Tetragonal Pd3Ni4Ge4Si from first principles

The starting structure is that of PdNiGe (P4/nmm), with 1/4 of the Pd replaced by Si in one ordered arrangement.

Method
The geometry is from r2SCAN (VASP, 500 eV cutoff) under symmetry constraints. Values from PBEsol (VASP) and the machine-learned potential PET-OMat-S follow a separate relaxation.

Computing times, on virtual CPUs of a shared Intel Xeon server
Method | k-points | One run
r2SCAN (VASP) | 7×7×7 | not given
r2SCAN (GPAW) | 7×7×7 | 6.7 min on 8 CPUs
PBEsol (VASP) | 7×7×7 | not given
LAK (VASP) | 7×7×7 | not given
PET-OMat-S | n/a | under 1 s on 1 CPU
One run is the wall time to compute the 12-atom cell from scratch, at fixed geometry with those k-points, plus any analysis of its bands, orbitals and charges, which differs between methods.

The properties listed below are for a state with no moment on Ni. The density of states is a broadened average over interpolated bands, and can be 20% or more from the value at the Fermi level itself.

Structure
data_Pd3Ni4Ge4Si
_symmetry_space_group_name_H-M 'I4mm'
_symmetry_Int_Tables_number 107
_cell_length_a 5.273
_cell_length_b 5.273
_cell_length_c 11.856
_cell_angle_alpha 90
_cell_angle_beta 90
_cell_angle_gamma 90
loop_
_atom_site_label
_atom_site_fract_x
_atom_site_fract_y
_atom_site_fract_z
Si1 0 0 0.6247
Ni1 0.2447 0.2447 0.2445
Ge1 0 0 0.8668
Ge2 0 0.5 0.1177
Ge3 0 0 0.4035
Pd1 0 0 0.0689
Pd2 0 0.5 0.4113

Properties
Formation energy (eV/atom): r2SCAN gives −0.281, PBEsol gives −0.362, PET-OMat-S gives −0.302
Volume per atom (Å³): r2SCAN gives 13.74, PBEsol gives 13.53, PET-OMat-S gives 14.09
Bulk modulus (GPa): PET-OMat-S gives 143
Density of states within 0.4 eV of E_F (states/eV per atom): r2SCAN gives 0.39, PBEsol gives 0.42

It has no band gap in r2SCAN, and the states at the Fermi level are mainly Ni d and Pd d.

Stability
At 0 K, PET-OMat-S finds no imaginary vibration in a supercell of 48 atoms.